Orthorhombic MgCoCuO3 from first principles

MgCoCuO3 was modelled from MgCu2O3 (Pmmn) by replacing 50% of the Cu by Co in an ordered pattern.

Method
r2SCAN: meta-GGA DFT (our DFT code), gave the structure
PBEsol: plane-wave DFT (our DFT code), relaxed for itself
PET-OMat-S: machine-learned potential, relaxed for itself

Computing times, on virtual CPUs of a shared AMD EPYC server
Method | k-points | One run
r2SCAN (our DFT code) | 8×4×11 | 4.8 min on 4 CPUs
r2SCAN (VASP) | 8×4×11 | not given
PBEsol (our DFT code) | 8×4×11 | 4 min on 1 CPU
r2SCAN (our DFT code, second run) | 8×4×11 | 5.4 min on 1 CPU
HSE06 (our DFT code) | 8×4×10 | 8.1 min on 12 CPUs
HSE06 (VASP) | 5×2×6 | not given
PET-OMat-S | n/a | under 1 s on 1 CPU
One run is the wall time to compute the 12-atom cell from scratch, at fixed geometry with those k-points, plus any analysis of its bands, orbitals and charges, which differs between methods.

r2SCAN tends to overstate a metal's moments. r2SCAN often misses the gap of magnetic compounds like this one. Bulk MgCoCuO3 was computed with parallel spins. At its relaxed geometry under PBEsol, the lower of two antiparallel starts ends within 15 meV per magnetic atom, so the true order is left open. That test may not hold for r2SCAN, which finds much larger moments.

Structure
The crystal is orthorhombic (Pmn21). Its primitive cell in POSCAR format:
MgCoCuO3
1.0
4.1314 0 0
0 9.1374 0
0 0 3.054
O Mg Co Cu
6 2 2 2
Direct
0 0.495 0.626
0.5 0.995 0.374
0 0.8424 0.8402
0.5 0.662 0.2133
0 0.162 0.7867
0.5 0.3424 0.1598
0 0.0011 0.3116
0.5 0.5011 0.6884
0 0.331 0.2133
0.5 0.831 0.7867
0.5 0.1684 0.7622
0 0.6684 0.2378

Stability
At 0 K, PET-OMat-S finds no imaginary vibration in a supercell of 48 atoms.

Properties
Property | Method and value
Formation energy (eV/atom) | r2SCAN gives −1.534
Spin moment per atom (μB) | r2SCAN gives 0.66, PBEsol gives 0.28
Volume per atom (Å³) | r2SCAN gives 9.61, PET-OMat-S gives 10.09
Bulk modulus (GPa) | PET-OMat-S gives 60

It has no band gap in r2SCAN. With 11×5×14 k-points in place of 8×4×11, r2SCAN converged to another spin state. PBEsol+DMFT in the program w2dynamics has no result, as it moved more charge than its fixed density allows.